Crystal record: KNiSi2O6 (C2/c)

The starting structure is that of NaCrSi2O6 (C2/c), with Cr replaced by Ni, and Na replaced by K.

Method
VASP relaxed the atoms and the lattice in PBE+U, with PBE PAW potentials (O, Si, K_sv, Ni_pv), a 520 eV cutoff, Gaussian smearing of 0.05 eV, U = 6.2 eV on Ni d and 4×4×5 k-points along the computed cell's own vectors. r2SCAN was run once at that geometry, with no U, from the same starting spins. The spins are collinear and spin–orbit coupling is left out, so no moment has an orbital part. An atom's moment is the part within a sphere round it, so the atoms' moments needn't add up to the cell's. In a test, such moments on V to Ni lay typically 0.2 to 0.4 μB from measured ordered moments. In a test, a search of spin orders like the one below ended with antiparallel spins for three in four known antiferromagnets, and with parallel ones for seven in eight ferromagnets.

Computing times, on virtual CPUs of a shared Intel Xeon server
Method | k-points | Work | Runs | Total CPU time
PBE+U (VASP) | 4×4×5 | 1 cell of 20 atoms, relaxed | 8 | 13 h
r2SCAN (VASP) | 4×4×5 | 1 cell of 20 atoms, fixed geometry | 1 | 70 min
A total includes any relaxation, mostly from another method's geometry, and further runs for band edges, spin states, other properties or references, whose cells and meshes can differ.

In a metal, r2SCAN tends to overstate moments. The PBE+U formation energy is against the pure elements, each relaxed by the same method but with no U on Ni. It includes the fitted corrections of Wang et al. (2021) that the Materials Project uses: −0.687 eV for each O and −2.541 eV for each Ni. In a test on known compounds, such values lay typically 0.05 eV per atom from measured enthalpies, and over 0.18 in one case of ten. It doesn't show whether the crystal is stable against other compounds.

Results
Net spin moment of the 20-atom cell: PBE+U gives 2.00 μB, r2SCAN gives 3.19 μB
Formation energy: PBE+U gives −2.463 eV/atom
Volume: PBE+U gives 11.99 Å³ per atom

In PBE+U the state given has parallel spins, and no gap or one of under 0.1 eV. Its spins started with sizes of 1 μB on Ni. The crystal was first relaxed from a start with parallel spins, and one other pattern of signs was then tried at that geometry. The first state is the one given. The other had antiparallel spins that cancel, and lay 144 meV per atom of Ni above it. An order that wasn't tried may lie lower. The relaxation kept the symmetry of the atoms and their starting spins. Any distortions of under 0.02 Å were then averaged out. r2SCAN reached another spin state than PBE+U did.

Structure
The crystal is monoclinic, C2/c (No. 15), with a = 10.113 Å, b = 9.193 Å, c = 5.342 Å, β = 105.0°. These and the sites are of the conventional cell, and the computed one has 20 atoms.

Element | Site | Position | Spin moment in PBE+U (μB) | Spin moment in r2SCAN (μB)
O | 8f | 0.1613, 0.5088, 0.0435 | −0.04 | 0.00
O | 8f | 0.1511, 0.2523, 0.2427 | −0.18 | 0.08
O | 8f | 0.1120, 0.0717, 0.6160 | −0.09 | −0.02
Si | 8f | 0.2201, 0.4117, 0.3151 | 0.01 | 0.01
K | 4e | 0, 0.6938, 1/4 | 0.00 | 0.00
Ni | 4e | 0, 0.0926, 1/4 | 1.70 | 1.44